Monoclinic PdPtTi2 from first principles

PdPtTi2 was derived from NiTi (P21/m) by replacing 50% of the Ni by Pd in an ordered pattern, then replacing Ni by Pt.

VASP relaxed the cell in PBEsol, with PBE PAW potentials (Ti_sv, Pd, Pt), a 500 eV cutoff, Gaussian smearing of 0.1 eV. That geometry also served for r2SCAN (Quantum ESPRESSO).

Computing times, on virtual CPUs of a shared AMD EPYC server
Method | k-points | One run
PBEsol (VASP) | 14×9×8 | not given
r2SCAN (Quantum ESPRESSO) | 14×9×8 | 3.5 min on 16 CPUs
rMS-RPBEl (VASP) | 14×9×8 | not given
RPA@r2SCAN (VASP) | n/a | not given
One run is the wall time to compute the 4-atom cell from scratch, at fixed geometry with those k-points, plus any analysis of its bands, orbitals and charges, which differs between methods. The RPA's time for a cell covers about twenty starts of its program, on the primitive cell and several k-meshes, which count as one run.

The Fermi velocity is from interpolated bands, which at times puts it 10 to 20% too low. The density of states is a broadened average over interpolated bands, and can be 20% or more from the value at the Fermi level itself.

The crystal is monoclinic, Pm (No. 6), with a = 2.750 Å, b = 4.545 Å, c = 4.838 Å, β = 93.1°. Its sites are Ti 1a (0.954, 0, 0.695), 1b (0.047, 1/2, 0.303); Pt 1a (0.511, 0, 0.185); Pd 1b (0.487, 1/2, 0.817).

Property | Method and value
Formation energy (eV/atom) | PBEsol gives −0.767
Volume per atom (Å³) | PBEsol gives 15.09
Density of states at E_F (states/eV per atom) | PBEsol gives 1.00, r2SCAN gives 0.88
Mean Fermi velocity (10⁵ m/s) | PBEsol gives 3.1, r2SCAN gives 3.4

It has no band gap in PBEsol, and the states at the Fermi level are mainly Ti d.

The machine-learned potential MACE-MPA-0 relaxes the crystal into a higher symmetry, or very nearly so. The RPA's numerical error is about 5 meV per atom in a crystal with a clear gap and 15 in one without, or at times three times that, so it doesn't resolve smaller differences. In RPA@r2SCAN (VASP), at the PBEsol geometry and so with some strain energy, this crystal's formation energy from the elements is −0.761 eV/atom.